Relaxed structures: TiMoSn

One point defect at a time was put into TiMoSn: Mo-on-Ti antisite; Sn vacancy. The perfect cell has 30 atoms. Its lattice was held, and the atoms relaxed.

A neutral Mo-on-Ti antisite in TiMoSn (I4/mmm), 30-atom cell, relaxed in r2SCAN:
{"group": "I4", "cell": {"a": 7.082, "c": 22.769}, "sites": [["Mo", "2a", 0, 0, 0.0832], ["Mo", "2a", 0, 0, 0.5178], ["Mo", "2a", 0, 0, 0.9477], ["Mo", "8c", 0.0992, 0.2984, 0.0166], ["Mo", "8c", 0.1017, 0.2998, 0.5821], ["Sn", "2a", 0, 0, 0.2366], ["Sn", "2a", 0, 0, 0.3638], ["Sn", "8c", 0.1001, 0.2995, 0.7368], ["Sn", "8c", 0.1007, 0.297, 0.8643], ["Ti", "2a", 0, 0, 0.6533], ["Ti", "8c", 0.0971, 0.3013, 0.4466], ["Ti", "8c", 0.0995, 0.3006, 0.1529]]}

A neutral Mo-on-Ti antisite in TiMoSn (I4/mmm), 30-atom cell, relaxed in PBEsol:
{"group": "I4", "cell": {"a": 7.02, "c": 22.647}, "sites": [["Mo", "2a", 0, 0, 0.083], ["Mo", "2a", 0, 0, 0.5178], ["Mo", "2a", 0, 0, 0.9474], ["Mo", "8c", 0.0993, 0.2988, 0.0167], ["Mo", "8c", 0.1016, 0.2997, 0.5822], ["Sn", "2a", 0, 0, 0.2366], ["Sn", "2a", 0, 0, 0.3636], ["Sn", "8c", 0.1002, 0.2996, 0.7369], ["Sn", "8c", 0.1009, 0.2978, 0.8641], ["Ti", "2a", 0, 0, 0.6533], ["Ti", "8c", 0.0977, 0.3015, 0.4468], ["Ti", "8c", 0.0994, 0.3006, 0.1529]]}

A neutral Sn vacancy in TiMoSn (I4/mmm), 30-atom cell, relaxed in r2SCAN:
{"group": "I4", "cell": {"a": 7.082, "c": 22.769}, "sites": [["Mo", "2a", 0, 0, 0.0812], ["Mo", "2a", 0, 0, 0.5168], ["Mo", "8c", 0.0992, 0.3005, 0.5832], ["Mo", "8c", 0.0995, 0.3007, 0.0176], ["Sn", "2a", 0, 0, 0.3751], ["Sn", "8c", 0.0996, 0.2999, 0.8616], ["Sn", "8c", 0.1053, 0.3045, 0.734], ["Ti", "2a", 0, 0, 0.6508], ["Ti", "2a", 0, 0, 0.946], ["Ti", "8c", 0.0952, 0.285, 0.154], ["Ti", "8c", 0.1036, 0.3081, 0.4478]]}

A neutral Sn vacancy in TiMoSn (I4/mmm), 30-atom cell, relaxed in PBEsol:
{"group": "I4", "cell": {"a": 7.02, "c": 22.647}, "sites": [["Mo", "2a", 0, 0, 0.0813], ["Mo", "2a", 0, 0, 0.5166], ["Mo", "8c", 0.0991, 0.3003, 0.5832], ["Mo", "8c", 0.0995, 0.3006, 0.0177], ["Sn", "2a", 0, 0, 0.3739], ["Sn", "8c", 0.0997, 0.2999, 0.8616], ["Sn", "8c", 0.1065, 0.3038, 0.7344], ["Ti", "2a", 0, 0, 0.6508], ["Ti", "2a", 0, 0, 0.9461], ["Ti", "8c", 0.0948, 0.2857, 0.154], ["Ti", "8c", 0.1033, 0.3079, 0.4478]]}
